Relaxed structures: Y3CuAl3

One point defect at a time was put into Y3CuAl3: Cu-on-Al antisite (next to 3 Cu); Al vacancy (next to 2 Al); Cu vacancy. The perfect cell has 28 atoms. Its lattice was held, and the atoms relaxed.

Y3CuAl3 (P-1), relaxed in r2SCAN:
{"group": "P-1", "cell": {"a": 4.408, "b": 5.816, "c": 13.645, "alpha": 87.72, "beta": 80.7, "gamma": 67.73}, "sites": [["Al", "2i", 0.103, 0.2541, 0.5403], ["Al", "2i", 0.3067, 0.1473, 0.2389], ["Al", "2i", 0.4674, 0.1424, 0.923], ["Cu", "2i", 0.3519, 0.8981, 0.3972], ["Y", "2i", 0.0176, 0.7342, 0.2298], ["Y", "2i", 0.1798, 0.7193, 0.9209], ["Y", "2i", 0.3504, 0.6823, 0.6166]]}

Y3CuAl3 (P-1), relaxed in PBEsol:
{"group": "P-1", "cell": {"a": 4.359, "b": 5.772, "c": 13.49, "alpha": 87.8, "beta": 80.7, "gamma": 67.81}, "sites": [["Al", "2i", 0.104, 0.2521, 0.5394], ["Al", "2i", 0.3068, 0.1468, 0.2397], ["Al", "2i", 0.4654, 0.1458, 0.9234], ["Cu", "2i", 0.352, 0.8989, 0.3978], ["Y", "2i", 0.02, 0.731, 0.2295], ["Y", "2i", 0.1808, 0.7183, 0.9203], ["Y", "2i", 0.3532, 0.6761, 0.6177]]}

A neutral Cu-on-Al antisite (next to 3 Cu) in Y3CuAl3 (P-1), 28-atom cell, relaxed in r2SCAN:
28
Lattice="-5.3827 2.2041 0.0061 5.3827 6.6124 -0.0061 -0.3314 -2.2041 -13.4619" pbc="T T T"
Al 0.482 -0.025 -12.411
Y -1.801 2.191 -12.401
Al 0.468 4.432 -12.41
Y 3.577 4.421 -12.399
Y 1.179 2.216 -10.373
Al -1.041 0.001 -10.258
Al -1.065 4.406 -10.256
Y -4.202 -0.018 -10.197
Y -1.906 2.203 -8.292
Y 3.545 4.41 -8.254
Cu 0.328 0.006 -8.089
Cu 0.325 4.4 -8.088
Al 1.207 2.205 -7.283
Cu 1.36 6.612 -7.315
Al -1.568 0.013 -6.19
Al -1.584 4.394 -6.169
Cu -0.688 2.206 -5.368
Y 1.514 4.482 -5.263
Cu -0.762 6.611 -5.319
Y -3.851 2.134 -5.248
Al 0.728 2.203 -3.262
Al 0.71 6.615 -3.212
Y -1.514 4.409 -3.089
Y 3.856 6.614 -3.117
Y -3.882 2.209 -1.071
Y 1.493 4.405 -1.054
Al -0.768 2.193 -1.049
Al -0.779 6.625 -1.031

A neutral Cu-on-Al antisite (next to 3 Cu) in Y3CuAl3 (P-1), 28-atom cell, relaxed in PBEsol:
28
Lattice="-5.3449 2.1797 0.0031 5.3449 6.539 -0.0031 -0.3365 -2.1797 -13.3089" pbc="T T T"
Al 0.493 -0.035 -12.27
Y -1.796 2.167 -12.252
Al 0.478 4.392 -12.271
Y 3.538 4.373 -12.246
Y 1.188 2.191 -10.26
Y -4.165 -0.016 -10.064
Al -1.036 0.005 -10.134
Al -1.056 4.356 -10.126
Y -1.927 2.177 -8.213
Y 3.482 4.363 -8.177
Cu 0.315 -0.005 -7.983
Cu 0.312 4.361 -7.981
Al 1.181 2.181 -7.191
Cu 1.333 6.538 -7.204
Al -1.566 0.013 -6.132
Al -1.571 4.346 -6.11
Cu -0.685 2.181 -5.322
Cu -0.728 6.538 -5.297
Y -3.803 2.11 -5.177
Y 1.537 4.43 -5.189
Al 0.716 2.18 -3.241
Al 0.695 6.539 -3.189
Y -1.524 4.359 -3.051
Y 3.808 6.541 -3.077
Y -3.849 2.185 -1.079
Al -0.776 2.167 -1.03
Y 1.486 4.355 -1.046
Al -0.791 6.553 -1.014

A neutral Al vacancy (next to 2 Al) in Y3CuAl3 (P-1), 28-atom cell, relaxed in r2SCAN:
27
Lattice="-5.3827 2.2041 0.0061 5.3827 6.6124 -0.0061 -0.3314 -2.2041 -13.4619" pbc="T T T"
Al 0.428 4.397 -12.462
Al 0.5 0.015 -12.446
Y -1.816 2.174 -12.355
Y 3.541 4.441 -12.376
Y -4.211 -0.011 -10.374
Y 1.169 2.216 -10.376
Al -1.023 0.001 -10.252
Al -1.049 4.403 -10.263
Y -1.915 2.196 -8.303
Y 3.476 4.411 -8.316
Cu 0.349 -0.004 -8.116
Cu 0.343 4.413 -8.125
Al 1.183 2.204 -7.281
Al 1.186 6.614 -7.269
Al -1.518 0 -6.182
Al -1.525 4.405 -6.199
Cu -0.681 2.208 -5.313
Cu -0.686 6.604 -5.316
Y 1.578 4.401 -5.16
Y -3.809 2.212 -5.149
Al 0.75 2.213 -3.183
Al 0.702 6.603 -3.201
Y -1.496 4.374 -3.131
Y 3.873 6.646 -3.118
Y -3.884 2.18 -1.061
Y 1.502 4.418 -1.077
Al -0.795 2.227 -1.033

A neutral Al vacancy (next to 2 Al) in Y3CuAl3 (P-1), 28-atom cell, relaxed in PBEsol:
27
Lattice="-5.3449 2.1797 0.0031 5.3449 6.539 -0.0031 -0.3365 -2.1797 -13.3089" pbc="T T T"
Al 0.392 4.356 -12.369
Al 0.49 0.006 -12.298
Y 3.486 4.39 -12.252
Y -1.824 2.157 -12.233
Y -4.196 -0.018 -10.256
Y 1.145 2.2 -10.266
Al -1.076 4.356 -10.152
Al -1.046 0 -10.134
Y -1.944 2.171 -8.223
Y 3.412 4.364 -8.227
Cu 0.33 -0.003 -8.029
Cu 0.328 4.364 -8.05
Al 1.152 2.177 -7.187
Al 1.151 6.543 -7.166
Al -1.494 0.002 -6.107
Al -1.496 4.354 -6.137
Cu -0.666 2.185 -5.252
Cu -0.668 6.528 -5.231
Y -3.74 2.185 -5.072
Y 1.602 4.353 -5.089
Al 0.746 2.186 -3.16
Al 0.746 6.528 -3.152
Y -1.478 4.36 -3.079
Y 3.859 6.532 -3.048
Y -3.842 2.179 -1.057
Y 1.525 4.345 -1.053
Al -0.802 2.206 -1.026

A neutral Cu vacancy in Y3CuAl3 (P-1), 28-atom cell, relaxed in r2SCAN:
27
Lattice="-5.3827 2.2041 0.0061 5.3827 6.6124 -0.0061 -0.3314 -2.2041 -13.4619" pbc="T T T"
Al 0.478 0.012 -12.433
Y -1.812 2.206 -12.393
Al 0.452 4.396 -12.441
Y 3.57 4.402 -12.419
Y -4.182 -0.019 -10.435
Y 1.181 2.224 -10.364
Al -1.038 4.422 -10.25
Al -1.019 -0.014 -10.244
Y -1.889 2.217 -8.352
Y 3.558 4.399 -8.268
Cu 0.35 -0.025 -8.064
Cu 0.331 4.428 -8.066
Al 1.356 6.595 -7.409
Al 1.207 2.216 -7.276
Al -1.547 0.077 -6.199
Al -1.568 4.349 -6.186
Cu -0.699 2.215 -5.311
Y -3.831 2.196 -5.188
Y 1.507 4.414 -5.166
Al 0.706 2.204 -3.22
Al 0.724 6.615 -3.143
Y 3.815 6.65 -3.068
Y -1.556 4.36 -3.038
Y 1.471 4.4 -1.076
Y -3.911 2.21 -1.042
Al -0.794 2.199 -1.023
Al -0.821 6.613 -1.038

A neutral Cu vacancy in Y3CuAl3 (P-1), 28-atom cell, relaxed in PBEsol:
27
Lattice="-5.3449 2.1797 0.0031 5.3449 6.539 -0.0031 -0.3365 -2.1797 -13.3089" pbc="T T T"
Al 0.49 0.01 -12.304
Al 0.466 4.352 -12.315
Y -1.808 2.187 -12.249
Y 3.531 4.35 -12.248
Y -4.127 -0.017 -10.292
Y 1.199 2.196 -10.259
Al -0.992 -0.003 -10.108
Al -1.016 4.361 -10.119
Y -1.899 2.188 -8.235
Y 3.477 4.351 -8.215
Cu 0.359 -0.02 -7.954
Cu 0.333 4.377 -7.977
Al 1.211 2.204 -7.196
Al 1.283 6.511 -7.236
Al -1.491 0.014 -6.115
Al -1.472 4.356 -6.106
Cu -0.674 2.182 -5.285
Y -3.738 2.216 -5.117
Y 1.606 4.321 -5.062
Al 0.578 6.548 -3.25
Al 0.677 2.166 -3.188
Y -1.584 4.276 -2.981
Y 3.7 6.621 -3.018
Y -3.909 2.173 -1.063
Y 1.44 4.368 -1.11
Al -0.823 2.166 -0.99
Al -0.855 6.551 -1.038
